Relaxed structures: SnGe2S3

In SnGe2S3, every S atom was replaced by O or Te. Each began in the structure of SnGe2S3, and the atoms and the lattice relaxed within its symmetry.

SnGe2O3 (P4/mmm), unstable to distortion according to a learned potential, relaxed in r2SCAN (VASP):
{"group": "P4/mmm", "cell": {"a": 3.02, "c": 18.132}, "sites": [["Ge", "1b", 0, 0, 0.5], ["Ge", "1c", 0.5, 0.5, 0], ["Ge", "2g", 0, 0, 0.1612], ["O", "1a", 0, 0, 0], ["O", "1d", 0.5, 0.5, 0.5], ["O", "2g", 0, 0, 0.4018], ["O", "2h", 0.5, 0.5, 0.1204], ["Sn", "2h", 0.5, 0.5, 0.3225]]}

SnGe2O3 (P4/mmm), unstable to distortion according to a learned potential, relaxed in PBEsol (VASP):
{"group": "P4/mmm", "cell": {"a": 3.031, "c": 17.287}, "sites": [["Ge", "1b", 0, 0, 0.5], ["Ge", "1c", 0.5, 0.5, 0], ["Ge", "2g", 0, 0, 0.1662], ["O", "1a", 0, 0, 0], ["O", "1d", 0.5, 0.5, 0.5], ["O", "2g", 0, 0, 0.3961], ["O", "2h", 0.5, 0.5, 0.1197], ["Sn", "2h", 0.5, 0.5, 0.316]]}
